Relaxed structures: ScCo3B2

In ScCo3B2, a fraction x of the Co atoms was replaced by Ni. Every composition used one cell of 12 atoms with 6 of these sites, and the atoms and the lattice relaxed.

ScCo3B2 (P6/mmm), relaxed in vdW-DF-cx (VASP):
{"group": "P6/mmm", "cell": {"a": 4.849, "c": 2.948}, "sites": [["B", "2c", "1/3", "2/3", 0], ["Co", "3g", 0, 0.5, 0.5], ["Sc", "1a", 0, 0, 0]]}

ScCo3B2 (P6/mmm), relaxed in MS-B86bl (VASP):
{"group": "P6/mmm", "cell": {"a": 4.9, "c": 2.914}, "sites": [["B", "2c", "1/3", "2/3", 0], ["Co", "3g", 0, 0.5, 0.5], ["Sc", "1a", 0, 0, 0]]}

Sc2Co5NiB4 (Cmmm), relaxed in PBEsol (our DFT code):
{"group": "Cmmm", "cell": {"a": 4.841, "b": 8.319, "c": 5.935}, "sites": [["B", "8n", 0, 0.3311, 0.2487], ["Co", "2b", 0, 0.5, 0], ["Co", "4e", 0.25, 0.25, 0], ["Co", "4f", 0.25, 0.25, 0.5], ["Ni", "2c", 0, 0.5, 0.5], ["Sc", "4k", 0, 0, 0.2476]]}

Sc2Co5NiB4 (Cmmm), relaxed in r2SCAN+rVV10 (our DFT code):
{"group": "Cmmm", "cell": {"a": 4.871, "b": 8.365, "c": 5.889}, "sites": [["B", "8n", 0, 0.3314, 0.2483], ["Co", "2b", 0, 0.5, 0], ["Co", "4e", 0.25, 0.25, 0], ["Co", "4f", 0.25, 0.25, 0.5], ["Ni", "2c", 0, 0.5, 0.5], ["Sc", "4k", 0, 0, 0.2473]]}

Sc2Co5NiB4 (Cmmm), relaxed in HSE06 (our DFT code):
{"group": "Cmmm", "cell": {"a": 4.927, "b": 8.457, "c": 5.734}, "sites": [["B", "8n", 0, 0.3326, 0.2526], ["Co", "2c", 0, 0.5, 0.5], ["Co", "4e", 0.25, 0.25, 0], ["Co", "4f", 0.25, 0.25, 0.5], ["Ni", "2b", 0, 0.5, 0], ["Sc", "4k", 0, 0, 0.2535]]}

ScCoNi2B2 (Cccm), unstable to distortion according to a learned potential, relaxed in PBEsol (our DFT code):
{"group": "Cccm", "cell": {"a": 4.81, "b": 8.287, "c": 6.072}, "sites": [["B", "8h", 0, 0.3306, 0.25], ["Co", "4e", 0.25, 0.25, 0], ["Ni", "4d", 0, 0.5, 0], ["Ni", "4f", 0.25, 0.25, 0.5], ["Sc", "4a", 0, 0, 0.25]]}

ScCoNi2B2 (Cccm), unstable to distortion according to a learned potential, relaxed in vdW-DF-cx (VASP):
{"group": "Cccm", "cell": {"a": 4.821, "b": 8.306, "c": 6.101}, "sites": [["B", "8h", 0, 0.3306, 0.25], ["Co", "4e", 0.25, 0.25, 0], ["Ni", "4d", 0, 0.5, 0], ["Ni", "4f", 0.25, 0.25, 0.5], ["Sc", "4a", 0, 0, 0.25]]}

ScCoNi2B2 (Cccm), unstable to distortion according to a learned potential, relaxed in MS-B86bl (VASP):
{"group": "Cccm", "cell": {"a": 4.832, "b": 8.329, "c": 6.122}, "sites": [["B", "8h", 0, 0.3305, 0.25], ["Co", "4e", 0.25, 0.25, 0], ["Ni", "4d", 0, 0.5, 0], ["Ni", "4f", 0.25, 0.25, 0.5], ["Sc", "4a", 0, 0, 0.25]]}

ScCoNi2B2 (Cccm), unstable to distortion according to a learned potential, relaxed in r2SCAN+rVV10 (our DFT code):
{"group": "Cccm", "cell": {"a": 4.821, "b": 8.304, "c": 6.072}, "sites": [["B", "8h", 0, 0.3306, 0.25], ["Co", "4e", 0.25, 0.25, 0], ["Ni", "4d", 0, 0.5, 0], ["Ni", "4f", 0.25, 0.25, 0.5], ["Sc", "4a", 0, 0, 0.25]]}

ScCoNi2B2 (Cccm), unstable to distortion according to a learned potential, relaxed in HSE06 (our DFT code):
{"group": "Cccm", "cell": {"a": 4.837, "b": 8.337, "c": 6.026}, "sites": [["B", "8h", 0, 0.3302, 0.25], ["Co", "4e", 0.25, 0.25, 0], ["Ni", "4d", 0, 0.5, 0], ["Ni", "4f", 0.25, 0.25, 0.5], ["Sc", "4a", 0, 0, 0.25]]}

Sc2CoNi5B4 (Cmmm), unstable to distortion according to a learned potential, relaxed in PBEsol (our DFT code):
{"group": "Cmmm", "cell": {"a": 4.764, "b": 8.313, "c": 6.141}, "sites": [["B", "8n", 0, 0.3362, 0.2514], ["Co", "2c", 0, 0.5, 0.5], ["Ni", "2b", 0, 0.5, 0], ["Ni", "4e", 0.25, 0.25, 0], ["Ni", "4f", 0.25, 0.25, 0.5], ["Sc", "4k", 0, 0, 0.2526]]}

Sc2CoNi5B4 (Cmmm), unstable to distortion according to a learned potential, relaxed in r2SCAN+rVV10 (our DFT code):
{"group": "Cmmm", "cell": {"a": 4.775, "b": 8.335, "c": 6.138}, "sites": [["B", "8n", 0, 0.3362, 0.2514], ["Co", "2c", 0, 0.5, 0.5], ["Ni", "2b", 0, 0.5, 0], ["Ni", "4e", 0.25, 0.25, 0], ["Ni", "4f", 0.25, 0.25, 0.5], ["Sc", "4k", 0, 0, 0.2525]]}

Sc2CoNi5B4 (Cmmm), unstable to distortion according to a learned potential, relaxed in HSE06 (our DFT code):
{"group": "Cmmm", "cell": {"a": 4.782, "b": 8.375, "c": 6.109}, "sites": [["B", "8n", 0, 0.3374, 0.2518], ["Co", "2c", 0, 0.5, 0.5], ["Ni", "2b", 0, 0.5, 0], ["Ni", "4e", 0.25, 0.25, 0], ["Ni", "4f", 0.25, 0.25, 0.5], ["Sc", "4k", 0, 0, 0.2526]]}

ScNi3B2 (P6/mmm), relaxed in r2SCAN (our DFT code):
{"group": "P6/mmm", "cell": {"a": 4.804, "c": 3.092}, "sites": [["B", "2c", "1/3", "2/3", 0], ["Ni", "3g", 0, 0.5, 0.5], ["Sc", "1a", 0, 0, 0]]}

ScNi3B2 (P6/mmm), relaxed in vdW-DF-cx (VASP):
{"group": "P6/mmm", "cell": {"a": 4.795, "c": 3.1}, "sites": [["B", "2c", "1/3", "2/3", 0], ["Ni", "3g", 0, 0.5, 0.5], ["Sc", "1a", 0, 0, 0]]}

ScNi3B2 (P6/mmm), relaxed in MS-B86bl (VASP):
{"group": "P6/mmm", "cell": {"a": 4.805, "c": 3.114}, "sites": [["B", "2c", "1/3", "2/3", 0], ["Ni", "3g", 0, 0.5, 0.5], ["Sc", "1a", 0, 0, 0]]}

ScNi3B2 (P6/mmm), relaxed in r2SCAN+rVV10 (our DFT code):
{"group": "P6/mmm", "cell": {"a": 4.791, "c": 3.089}, "sites": [["B", "2c", "1/3", "2/3", 0], ["Ni", "3g", 0, 0.5, 0.5], ["Sc", "1a", 0, 0, 0]]}

ScNi3B2 (P6/mmm), relaxed in HSE06 (our DFT code):
{"group": "P6/mmm", "cell": {"a": 4.815, "c": 3.068}, "sites": [["B", "2c", "1/3", "2/3", 0], ["Ni", "3g", 0, 0.5, 0.5], ["Sc", "1a", 0, 0, 0]]}
